Computed properties of Rh4NiAu (P4/mmm)

This crystal was derived from Pt4NiAu (P4/mmm) by replacing Pt by Rh.

How was it computed?
Structure relaxed by PBEsol in our DFT code. Relaxed separately: the hybrid HSE06 (our DFT code), the machine-learned potential MACE-MPA-0 and r2SCAN (our DFT code).

Computing times, on virtual CPUs of a shared AMD EPYC server
Method | k-points | One run
PBEsol (our DFT code) | 13×13×3 | 27 s on 1 CPU
r2SCAN (our DFT code) | 13×13×3 | 27 s on 1 CPU
r2SCAN-L (VASP) | 13×13×3 | not given
HSE06 (our DFT code) | 11×11×3 | 38 s on 4 CPUs
MACE-MPA-0 | n/a | under 1 s on 1 CPU
PBEsol+DMFT (w2dynamics) | 18×18×4 | not given
One run is the wall time to compute the 6-atom cell from scratch, at fixed geometry with those k-points, plus any analysis of its bands, orbitals and charges, which differs between methods. DMFT's k-points and times are for primitive cells, which can have fewer atoms, and one run covers its bands and all the iterations of its loop.

The properties listed below are for a state with no moment on Ni. HSE06 tends to make a metal's bands too wide and its moments too large, so a GGA is often nearer to measurement. The density of states is a broadened average over interpolated bands, and can be 20% or more from the value at the Fermi level itself.

Where are the atoms?
The crystal is tetragonal, P4/mmm (No. 123), with a = 2.698 Å, c = 11.221 Å. Its sites are Ni 1a (0, 0, 0); Rh 2g (0, 0, 0.3135), 2h (1/2, 1/2, 0.1518); Au 1d (1/2, 1/2, 1/2).

What does the calculation predict?
Property | Method and value
Formation energy (eV/atom) | PBEsol gives 0.102, HSE06 gives 0.149, MACE-MPA-0 gives 0.098, r2SCAN gives 0.110
Volume per atom (Å³) | PBEsol gives 13.61, HSE06 gives 13.72, MACE-MPA-0 gives 14.34, r2SCAN gives 13.85
Bulk modulus (GPa) | PBEsol gives 252, MACE-MPA-0 gives 201, r2SCAN gives 237
Density of states at E_F (states/eV per atom) | PBEsol gives 1.65, HSE06 gives 0.96, r2SCAN gives 1.52
Shear modulus (GPa) | PBEsol gives 108, MACE-MPA-0 gives 85, r2SCAN gives 99
Debye temperature from elasticity (K) | PBEsol gives 393, MACE-MPA-0 gives 352, r2SCAN gives 379

It has no band gap in PBEsol, and the states at the Fermi level are mainly Rh d. It has none in HSE06 either. Dynamical mean-field theory (PBEsol+DMFT in w2dynamics; U = 8.5 eV and J = 0.93 eV on Ni d; U = 4.5 eV and J = 0.67 eV on Rh d) describes the paramagnet at 600 K. Such results depend on U and J. The paramagnet is a Fermi liquid. It has a mass enhancement of 1.4 and no large unscreened d moment.

What is known of its stability?
At 0 K, PBEsol finds no imaginary vibration at the zone centre. In PBEsol it is unstable against its elements.